Relaxed structures: HfZr3O8

One point defect at a time was put into HfZr3O8: O vacancy (site 4 of 6); O vacancy (site 5 of 6); Zr vacancy (site 2 of 2). The perfect cell has 24 atoms. Its lattice was held, and the atoms relaxed.

A neutral O vacancy (site 4 of 6) in HfZr3O8 (Amm2), 24-atom cell, relaxed in PBEsol (Quantum ESPRESSO):
23
Lattice="0 7.1584 0 7.1602 0 0 -3.5801 3.5792 -5.1691" pbc="T T T"
Hf -1.79 7.137 -5.143
O 0.015 3.651 -4.12
O 3.565 3.651 -4.12
O 0.036 7.069 -4.134
O 3.544 7.069 -4.134
O -1.79 5.388 -3.639
O -1.79 8.911 -3.625
O 1.79 8.933 -3.64
Zr 0.017 1.792 -2.559
Zr 3.563 1.792 -2.559
Zr 0.051 5.366 -2.613
Zr 3.529 5.366 -2.613
O 0.008 3.57 -1.534
O 3.572 3.57 -1.534
O 0.018 7.171 -1.545
O 3.562 7.171 -1.545
O 1.79 1.8 -1.054
O 1.79 5.361 -1.059
O 5.37 1.8 -0.971
O 5.37 5.372 -1.045
Zr 1.79 0.024 -0.001
Hf 5.37 3.62 -0.023
Zr 5.37 7.147 -0.014

A neutral O vacancy (site 5 of 6) in HfZr3O8 (Amm2), 24-atom cell, relaxed in PBEsol (Quantum ESPRESSO):
23
Lattice="0 7.1584 0 7.1602 0 0 -3.5801 3.5792 -5.1691" pbc="T T T"
Hf -1.744 7.158 -5.136
Hf 1.744 7.158 -5.136
O 0 3.579 -4.121
O 3.58 3.579 -4.123
O 3.58 7.158 -4.136
O -1.769 5.456 -3.635
O 1.769 5.456 -3.635
O -1.769 8.861 -3.635
O 1.769 8.861 -3.635
Zr 0 1.804 -2.572
Zr 0 5.354 -2.572
Zr 3.58 5.385 -2.596
Zr 3.58 8.932 -2.596
O 0 7.158 -1.59
O 0 3.579 -1.533
O 3.58 3.579 -1.505
O 3.58 7.158 -1.534
O 1.806 1.789 -1.037
O 5.355 1.789 -1.037
O 1.806 5.369 -1.037
O 5.355 5.369 -1.037
Zr 1.805 7.158 -0.027
Zr 5.355 7.158 -0.027

A neutral Zr vacancy (site 2 of 2) in HfZr3O8 (Amm2), 24-atom cell, relaxed in PBEsol (Quantum ESPRESSO):
{"group": "Imm2", "cell": {"a": 7.158, "b": 7.16, "c": 10.338}, "sites": [["Hf", "2a", 0, 0, 0.4989], ["Hf", "2b", 0, 0.5, 0.4997], ["O", "4c", 0.2306, 0, 0.6323], ["O", "4c", 0.2326, 0, 0.3648], ["O", "4c", 0.2423, 0.5, 0.3763], ["O", "4c", 0.245, 0.5, 0.6202], ["O", "4d", 0, 0.2316, 0.8667], ["O", "4d", 0, 0.2338, 0.1358], ["O", "4d", 0, 0.2534, 0.3809], ["O", "4d", 0, 0.2558, 0.6228], ["Zr", "2a", 0, 0, 0.0002], ["Zr", "8e", 0.2497, 0.2497, 0.7503]]}
